Relaxed structures: NdB6

Films of NdB6 with (110) faces were cut to different thicknesses. Each has the bulk's composition, and bare surfaces. The in-plane lattice was held at the bulk's, and all atoms relaxed.

NdB6 (Pm-3m), spin-polarized, relaxed in PBEsol:
{"group": "Pm-3m", "cell": {"a": 4.112}, "sites": [["B", "6f", 0.1996, 0.5, 0.5], ["Nd", "1a", 0, 0, 0]]}

The (110) surface of NdB6 (Pm-3m), 5.8 Å film, spin-polarized, relaxed in PBEsol:
14
Lattice="4.1121 0 0 0 5.8154 0 0 0 17.6546" pbc="T T F"
B 2.056 0.854 6.508
B 2.056 4.961 6.508
B 0.816 0 7.348
B 3.296 0 7.348
Nd 0 2.908 7.425
B 2.056 0.846 8.262
B 2.056 4.969 8.262
B 2.056 2.062 9.393
B 2.056 3.754 9.393
Nd 0 0 10.23
B 0.816 2.908 10.306
B 3.296 2.908 10.306
B 2.056 2.053 11.147
B 2.056 3.762 11.147

The (110) surface of NdB6 (Pm-3m), 8.7 Å film, spin-polarized, relaxed in PBEsol:
21
Lattice="4.1121 0 0 0 5.8154 0 0 0 20.5623" pbc="T T F"
B 2.056 0.851 6.506
B 2.056 4.964 6.506
B 0.815 0 7.339
B 3.297 0 7.339
Nd 0 2.908 7.438
B 2.056 0.85 8.262
B 2.056 4.965 8.262
B 2.056 2.036 9.408
B 2.056 3.78 9.408
Nd 0 0 10.281
B 0.821 2.908 10.281
B 3.291 2.908 10.281
B 2.056 2.036 11.155
B 2.056 3.78 11.155
B 2.056 0.85 12.3
B 2.056 4.965 12.3
Nd 0 2.908 13.124
B 0.815 0 13.223
B 3.297 0 13.223
B 2.056 0.851 14.057
B 2.056 4.964 14.057
